Orthorhombic Y2Ni3P5 from first principles

The starting structure is that of Lu2Ni3Si5 (Ibam), with Si replaced by P, and Lu replaced by Y.

Method
VASP relaxed the atoms and the lattice in PBE, with PBE PAW potentials (P, Ni_pv, Y_sv), a 520 eV cutoff, Gaussian smearing of 0.1 eV and 5×5×5 k-points along the computed cell's own vectors. The spins are collinear and spin–orbit coupling is left out, so no moment has an orbital part. An atom's moment is the part within a sphere round it, so the atoms' moments needn't add up to the cell's.

Computing times, on virtual CPUs of a shared Intel Xeon server
Method | k-points | Work | Runs | Total CPU time
PBE (VASP) | 5×5×5 | 1 cell of 20 atoms, relaxed | 6 | 6.3 h
A total includes any relaxation, mostly from another method's geometry, and further runs for band edges, spin states, other properties or references, whose cells and meshes can differ.

A machine-learned potential finds that the relaxed structure, once disturbed, distorts and gains about 46 meV per atom or more. The PBE formation energy is against the pure elements, each relaxed by the same method, and has no fitted corrections. In a test on known compounds, such values lay typically 0.05 eV per atom from measured enthalpies, and over 0.18 in one case of ten. It doesn't show whether the crystal is stable against other compounds.

Structure
The crystal is orthorhombic, Ibam (No. 72), with a = 9.021 Å, b = 10.900 Å, c = 6.132 Å. These and the sites are of the conventional cell, and the computed one has 20 atoms.

Element | Site | Position | Spin moment in PBE (μB)
P | 4b | 0, 1/2, 1/4 | 0.00
P | 8g | 0, 0.2253, 1/4 | 0.00
P | 8j | 0.3526, 0.3912, 0 | 0.00
Ni | 4a | 0, 0, 1/4 | 0.00
Ni | 8j | 0.1075, 0.3600, 0 | 0.00
Y | 8j | 0.2702, 0.1245, 0 | 0.00

Results
Net spin moment of the 20-atom cell: PBE gives 0.00 μB
Formation energy: PBE gives −0.769 eV/atom
Volume: PBE gives 15.07 Å³ per atom

In PBE the state given has no atom with a moment of 0.1 μB or more, and no gap or one of under 0.1 eV. Its spins started with sizes of 1.5 μB on Ni. The crystal was first relaxed from a start with parallel spins, and two other patterns of signs were then tried at that geometry. Both ended with much the same moments as the first. An order that wasn't tried may lie lower. The relaxation kept the symmetry of the atoms and their starting spins. Any distortions of under 0.02 Å were then averaged out.